Trigonal GdGa2Al from first principles

The starting structure is that of YAl3 (R-3m), with Y replaced by Gd, and the Al on one of its sites replaced by Ga.

Method
VASP relaxed the atoms and the lattice in PBE+U, with PBE PAW potentials (Al, Ga_d, Gd), a 520 eV cutoff, Gaussian smearing of 0.1 eV, U = 6 eV on Gd f and 5×5×5 k-points along the computed cell's own vectors. The spins are collinear and spin–orbit coupling is left out, so no moment has an orbital part. An atom's moment is the part within a sphere round it, so the atoms' moments needn't add up to the cell's. In a test, a search of spin orders like the one below ended with antiparallel spins for three in four known antiferromagnets, and with parallel ones for seven in eight ferromagnets.

Computing times, on virtual CPUs of a shared server
Method | k-points | Work | Runs | Total CPU time
PBE+U (VASP) | 5×5×5 | 1 cell of 24 atoms, relaxed | 9 | 28 h
A total includes any relaxation, mostly from another method's geometry, and further runs for band edges, spin states, other properties or references, whose cells and meshes can differ.

The PBE+U formation energy is against the pure elements, each relaxed by the same method, and has no fitted corrections. In a test on known compounds, such values lay typically 0.05 eV per atom from measured enthalpies, and over 0.18 in one case of ten. It doesn't show whether the crystal is stable against other compounds.

Results
Property | Method and value
Net spin moment of the 24-atom cell | PBE+U gives 0.00 μB
Formation energy | PBE+U gives −0.493 eV/atom
Volume | PBE+U gives 19.88 Å³ per atom

In PBE+U the state given has antiparallel spins that cancel, and no gap or one of under 0.1 eV. Its spins started with sizes of 7 μB on Gd. The cell was doubled to hold this order. The crystal was first relaxed from a start with parallel spins, and two other patterns of signs were then tried at that geometry. The lower lay 5 meV per atom of Gd below the first state, so it was relaxed in its turn and is the one given. The first had parallel spins, with a net moment of 42.74 μB for this cell. So small a difference leaves the true order open. The relaxation kept the symmetry of the atoms and their starting spins. Any distortions of under 0.02 Å were then averaged out.

Structure
The crystal is trigonal (R-3m). Its 24-atom cell in JSON:
{"lattice_angstrom": [[6.286, 0.0, 0.0], [-3.143, -5.4438, 0.0], [3.143, 1.8146, -13.9446]], "species": ["Al", "Al", "Al", "Al", "Al", "Al", "Ga", "Ga", "Ga", "Ga", "Ga", "Ga", "Ga", "Ga", "Ga", "Ga", "Ga", "Ga", "Gd", "Gd", "Gd", "Gd", "Gd", "Gd"], "fractional": [[0.5, 0.0, 0.0], [0.5, 0.5, 0.0], [0.0, 0.5, 0.0], [0.0, 0.5, 0.5], [0.0, 0.0, 0.5], [0.5, 0.0, 0.5], [0.1361, 0.4344, 0.1621], [0.5656, 0.8639, 0.1621], [0.1361, 0.8639, 0.1621], [0.9344, 0.6361, 0.3379], [0.3639, 0.0656, 0.3379], [0.3639, 0.6361, 0.3379], [0.6361, 0.9344, 0.6621], [0.0656, 0.3639, 0.6621], [0.6361, 0.3639, 0.6621], [0.4344, 0.1361, 0.8379], [0.8639, 0.5656, 0.8379], [0.8639, 0.1361, 0.8379], [0.8929, 0.1071, 0.3214], [0.6071, 0.3929, 0.1786], [0.0, 0.0, 0.0], [0.3929, 0.6071, 0.8214], [0.1071, 0.8929, 0.6786], [0.5, 0.5, 0.5]]}

Spin moments in μB, in the same order of atoms:
PBE+U: 0.00 0.00 0.00 0.00 0.00 0.00 0.00 0.00 0.00 0.00 0.00 0.00 0.00 0.00 0.00 0.00 0.00 0.00 6.92 −6.92 6.92 −6.92 6.92 −6.92